Relaxed structures: Ag2CuSn

A uniaxial stress strained Ag2CuSn along [010]. Positive strain is tensile. Indices refer to the conventional cell of the ordered crystal (Pmm2). The atoms and the rest of the lattice relaxed, so that the only stress is the imposed one.

Ag2CuSn (Pmm2), -1% uniaxial strain along [010], relaxed in PBEsol (VASP):
{"group": "Pmm2", "cell": {"a": 4.628, "b": 5.796, "c": 4.999}, "sites": [["Ag", "1b", 0, 0.5, 0.3214], ["Ag", "1c", 0.5, 0, 0.6769], ["Ag", "2g", 0, 0.2514, 0.8407], ["Cu", "2h", 0.5, 0.2478, 0.1655], ["Sn", "1a", 0, 0, 0.3219], ["Sn", "1d", 0.5, 0.5, 0.6674]]}

Ag2CuSn (Pmm2), +1% uniaxial strain along [010], relaxed in PBEsol (VASP):
{"group": "Pmm2", "cell": {"a": 4.604, "b": 5.913, "c": 4.954}, "sites": [["Ag", "1b", 0, 0.5, 0.3208], ["Ag", "1c", 0.5, 0, 0.6767], ["Ag", "2g", 0, 0.2514, 0.8392], ["Cu", "2h", 0.5, 0.2484, 0.167], ["Sn", "1a", 0, 0, 0.3193], ["Sn", "1d", 0.5, 0.5, 0.671]]}

Ag2CuSn (Pmm2), +2% uniaxial strain along [010], relaxed in PBEsol (VASP):
{"group": "Pmm2", "cell": {"a": 4.593, "b": 5.972, "c": 4.926}, "sites": [["Ag", "1b", 0, 0.5, 0.3202], ["Ag", "1c", 0.5, 0, 0.6769], ["Ag", "2g", 0, 0.2514, 0.838], ["Cu", "2h", 0.5, 0.2486, 0.168], ["Sn", "1a", 0, 0, 0.3178], ["Sn", "1d", 0.5, 0.5, 0.6731]]}

Ag2CuSn (Pmm2), +2% uniaxial strain along [010], other dimensions held, relaxed in PBEsol (VASP):
{"group": "Pmm2", "cell": {"a": 4.616, "b": 5.972, "c": 4.978}, "sites": [["Ag", "1b", 0, 0.5, 0.3203], ["Ag", "1c", 0.5, 0, 0.6775], ["Ag", "2g", 0, 0.2515, 0.8395], ["Cu", "2h", 0.5, 0.248, 0.1666], ["Sn", "1a", 0, 0, 0.3189], ["Sn", "1d", 0.5, 0.5, 0.6712]]}
